Relaxed structures: Rb2OsF2Br4

In Rb2OsF2Br4, one Os atom in 4 was replaced by V, Ga or Ta. All runs used one cell of 36 atoms, in which the atoms and the lattice relaxed.

Rb2OsF2Br4 (C2/m), spin-polarized, relaxed in r2SCAN:
{"group": "C2/m", "cell": {"a": 11.987, "b": 7.514, "c": 7.416, "beta": 127.41}, "sites": [["Br", "8j", 0.0332, 0.2362, 0.2684], ["F", "4i", 0.1964, 0, 0.1391], ["Os", "2a", 0, 0, 0], ["Rb", "4i", 0.2492, 0.5, 0.1977]]}

Rb2OsF2Br4 (C2/m), spin-polarized, relaxed in PBEsol:
{"group": "C2/m", "cell": {"a": 11.863, "b": 7.464, "c": 7.343, "beta": 127.3}, "sites": [["Br", "8j", 0.0336, 0.2357, 0.2688], ["F", "4i", 0.1983, 0, 0.1399], ["Os", "2a", 0, 0, 0], ["Rb", "4i", 0.2491, 0.5, 0.1989]]}

V substituting for Os in Rb2OsF2Br4 (C2/m), 1 in 4, spin-polarized, relaxed in r2SCAN:
{"group": "C2/m", "cell": {"a": 14.834, "b": 15.052, "c": 11.956, "beta": 127.48}, "sites": [["Br", "8j", 0.1338, 0.1318, 0.5321], ["Br", "8j", 0.1338, 0.1185, 0.0311], ["Br", "8j", 0.1339, 0.3677, 0.5327], ["Br", "8j", 0.1341, 0.3821, 0.0331], ["F", "4i", 0.0679, 0, 0.1839], ["F", "4i", 0.0699, 0.5, 0.1972], ["F", "8j", 0.0703, 0.2497, 0.6972], ["Os", "2b", 0, 0.5, 0], ["Os", "4h", 0, 0.2498, 0.5], ["Rb", "4i", 0.1003, 0, 0.7499], ["Rb", "4i", 0.1008, 0.5, 0.7506], ["Rb", "8j", 0.0984, 0.251, 0.2478], ["V", "2a", 0, 0, 0]]}

V substituting for Os in Rb2OsF2Br4 (C2/m), 1 in 4, spin-polarized, relaxed in PBEsol:
{"group": "C2/m", "cell": {"a": 14.683, "b": 14.935, "c": 11.836, "beta": 127.35}, "sites": [["Br", "8j", 0.134, 0.3675, 0.5328], ["Br", "8j", 0.1341, 0.1318, 0.5327], ["Br", "8j", 0.1342, 0.1186, 0.0315], ["Br", "8j", 0.1344, 0.3822, 0.0335], ["F", "4i", 0.0681, 0, 0.1856], ["F", "4i", 0.0702, 0.5, 0.1988], ["F", "8j", 0.0707, 0.2496, 0.6989], ["Os", "2b", 0, 0.5, 0], ["Os", "4h", 0, 0.2497, 0.5], ["Rb", "4i", 0.1011, 0, 0.7506], ["Rb", "4i", 0.1022, 0.5, 0.7512], ["Rb", "8j", 0.0988, 0.2504, 0.2474], ["V", "2a", 0, 0, 0]]}

Ga substituting for Os in Rb2OsF2Br4 (C2/m), 1 in 4, spin-polarized, relaxed in r2SCAN:
{"group": "C2/m", "cell": {"a": 14.748, "b": 14.837, "c": 12.058, "beta": 126.65}, "sites": [["Br", "8j", 0.1311, 0.3679, 0.5266], ["Br", "8j", 0.1348, 0.3813, 0.0374], ["Br", "8j", 0.1352, 0.1301, 0.5351], ["Br", "8j", 0.1394, 0.1228, 0.0329], ["F", "4i", 0.0633, 0.5, 0.192], ["F", "4i", 0.0653, 0, 0.1865], ["F", "8j", 0.0689, 0.248, 0.6934], ["Ga", "2a", 0, 0, 0], ["Os", "2b", 0, 0.5, 0], ["Os", "4h", 0, 0.2487, 0.5], ["Rb", "4i", 0.0947, 0, 0.7577], ["Rb", "4i", 0.1117, 0.5, 0.7585], ["Rb", "8j", 0.095, 0.2353, 0.2422]]}

Ga substituting for Os in Rb2OsF2Br4 (C2/m), 1 in 4, spin-polarized, relaxed in PBEsol:
{"group": "C2/m", "cell": {"a": 14.59, "b": 14.679, "c": 11.964, "beta": 126.36}, "sites": [["Br", "8j", 0.1316, 0.3686, 0.5272], ["Br", "8j", 0.1353, 0.1301, 0.5351], ["Br", "8j", 0.1356, 0.3807, 0.0387], ["Br", "8j", 0.1395, 0.1233, 0.0319], ["F", "4i", 0.0621, 0.5, 0.1926], ["F", "4i", 0.0661, 0, 0.1891], ["F", "8j", 0.0688, 0.2485, 0.6944], ["Ga", "2a", 0, 0, 0], ["Os", "2b", 0, 0.5, 0], ["Os", "4h", 0, 0.249, 0.5], ["Rb", "4i", 0.0958, 0, 0.7582], ["Rb", "4i", 0.1136, 0.5, 0.7604], ["Rb", "8j", 0.0957, 0.2344, 0.2418]]}

Ta substituting for Os in Rb2OsF2Br4 (C2/m), 1 in 4, spin-polarized, relaxed in r2SCAN:
{"group": "C2/m", "cell": {"a": 14.892, "b": 15.121, "c": 11.986, "beta": 127.58}, "sites": [["Br", "8j", 0.1333, 0.1327, 0.532], ["Br", "8j", 0.1337, 0.3827, 0.0334], ["Br", "8j", 0.1338, 0.3676, 0.5334], ["Br", "8j", 0.1383, 0.122, 0.0334], ["F", "4i", 0.0697, 0.5, 0.197], ["F", "4i", 0.0702, 0, 0.1966], ["F", "8j", 0.0699, 0.2502, 0.6968], ["Os", "2b", 0, 0.5, 0], ["Os", "4h", 0, 0.2502, 0.5], ["Rb", "4i", 0.0989, 0.5, 0.7498], ["Rb", "4i", 0.1014, 0, 0.7487], ["Rb", "8j", 0.0984, 0.252, 0.2487], ["Ta", "2a", 0, 0, 0]]}

Ta substituting for Os in Rb2OsF2Br4 (C2/m), 1 in 4, spin-polarized, relaxed in PBEsol (doubtful):
{"group": "C2/m", "cell": {"a": 14.668, "b": 14.841, "c": 11.921, "beta": 127.01}, "sites": [["Br", "8j", 0.1332, 0.1318, 0.5305], ["Br", "8j", 0.1338, 0.3818, 0.0303], ["Br", "8j", 0.1367, 0.3689, 0.5384], ["Br", "8j", 0.1378, 0.1213, 0.0354], ["F", "4i", 0.0679, 0, 0.1951], ["F", "4i", 0.0726, 0.5, 0.1996], ["F", "8j", 0.068, 0.2509, 0.6975], ["Os", "2b", 0, 0.5, 0], ["Os", "4h", 0, 0.2506, 0.5], ["Rb", "4i", 0.0894, 0.5, 0.7424], ["Rb", "4i", 0.1044, 0, 0.7439], ["Rb", "8j", 0.1026, 0.2607, 0.2558], ["Ta", "2a", 0, 0, 0]]}
